Relaxed structures: TaNb3C2N2

The amount of O in TaNb3C2N2 was varied, by putting it in place of one N atom (next to 6 Nb) in cells of 32 and 16 atoms. In each cell the atoms and the lattice relaxed.

TaNb3C2N2 (Pmm2), relaxed in r2SCAN (VASP):
{"group": "Pmm2", "cell": {"a": 2.863, "b": 6.018, "c": 5.188}, "sites": [["C", "2g", 0, 0.2519, 0.6657], ["N", "1a", 0, 0, 0.1694], ["N", "1b", 0, 0.5, 0.1656], ["Nb", "1c", 0.5, 0, 0.8316], ["Nb", "2h", 0.5, 0.2495, 0.3353], ["Ta", "1d", 0.5, 0.5, 0.8314]]}

TaNb3C2N2 (Pmm2), relaxed in PBEsol (Quantum ESPRESSO):
{"group": "Pmm2", "cell": {"a": 2.847, "b": 5.97, "c": 5.147}, "sites": [["C", "2g", 0, 0.2516, 0.6655], ["N", "1a", 0, 0, 0.1693], ["N", "1b", 0, 0.5, 0.1662], ["Nb", "1c", 0.5, 0, 0.8324], ["Nb", "2h", 0.5, 0.2495, 0.3344], ["Ta", "1d", 0.5, 0.5, 0.8322]]}

O substituting for N (next to 6 Nb) in TaNb3C2N2 (Pmm2), 12.5% O, relaxed in r2SCAN (VASP):
{"group": "Fmm2", "cell": {"a": 11.478, "b": 12.025, "c": 10.365}, "sites": [["C", "8c", 0, 0.1254, 0.834], ["C", "8c", 0, 0.1258, 0.332], ["C", "16e", 0.2499, 0.1262, 0.3322], ["N", "4a", 0, 0, 0.5848], ["N", "8b", 0.25, 0.25, 0.0835], ["N", "8c", 0, 0.2495, 0.0829], ["N", "8d", 0.2491, 0, 0.0846], ["Nb", "8d", 0.1248, 0, 0.4156], ["Nb", "8d", 0.1266, 0, 0.9139], ["Nb", "16e", 0.1249, 0.1248, 0.6676], ["Nb", "16e", 0.1267, 0.1263, 0.1686], ["O", "4a", 0, 0, 0.0846], ["Ta", "16e", 0.1248, 0.2499, 0.9159]]}

O substituting for N (next to 6 Nb) in TaNb3C2N2 (Pmm2), 12.5% O, relaxed in PBEsol (Quantum ESPRESSO):
{"group": "Fmm2", "cell": {"a": 11.415, "b": 11.931, "c": 10.283}, "sites": [["C", "8c", 0, 0.1252, 0.8338], ["C", "8c", 0, 0.1258, 0.3319], ["C", "16e", 0.2499, 0.126, 0.3322], ["N", "4a", 0, 0, 0.5847], ["N", "8b", 0.25, 0.25, 0.0838], ["N", "8c", 0, 0.2495, 0.0832], ["N", "8d", 0.2493, 0, 0.0846], ["Nb", "8d", 0.1248, 0, 0.416], ["Nb", "8d", 0.1264, 0, 0.9145], ["Nb", "16e", 0.1249, 0.1247, 0.6672], ["Nb", "16e", 0.1265, 0.1261, 0.1681], ["O", "4a", 0, 0, 0.0845], ["Ta", "16e", 0.1248, 0.2499, 0.9164]]}

O substituting for N (next to 6 Nb) in TaNb3C2N2 (Pmm2), 25% O, relaxed in r2SCAN (VASP):
16
Lattice="-5.7505 0 0 2.8753 0 5.1792 0 6.0071 0" pbc="T T T"
N -2.875 0 0.876
O 0 0 0.878
N -2.875 3.004 0.873
N 0 3.004 0.856
Nb -4.296 1.517 1.746
Nb -1.455 1.517 1.746
Nb -4.296 4.49 1.746
Nb -1.455 4.49 1.746
C 0 1.504 3.434
C 0 4.503 3.434
C -2.875 1.52 3.45
C -2.875 4.488 3.45
Nb -1.42 0 4.287
Nb 1.42 0 4.287
Ta -1.438 3.004 4.312
Ta 1.438 3.004 4.312

O substituting for N (next to 6 Nb) in TaNb3C2N2 (Pmm2), 25% O, relaxed in PBEsol (Quantum ESPRESSO):
16
Lattice="-5.7171 0 0 2.8585 0 5.1397 0 5.9604 0" pbc="T T T"
N -2.859 0 0.868
O 0 0 0.871
N -2.859 2.98 0.869
N 0 2.98 0.854
Nb -4.272 1.503 1.728
Nb -1.445 1.503 1.728
Nb -4.272 4.457 1.728
Nb -1.445 4.457 1.728
C -2.859 1.506 3.422
C 0 1.492 3.408
C -2.859 4.454 3.422
C 0 4.468 3.408
Nb -1.413 0 4.26
Nb 1.413 0 4.26
Ta -1.429 2.98 4.283
Ta 1.429 2.98 4.283
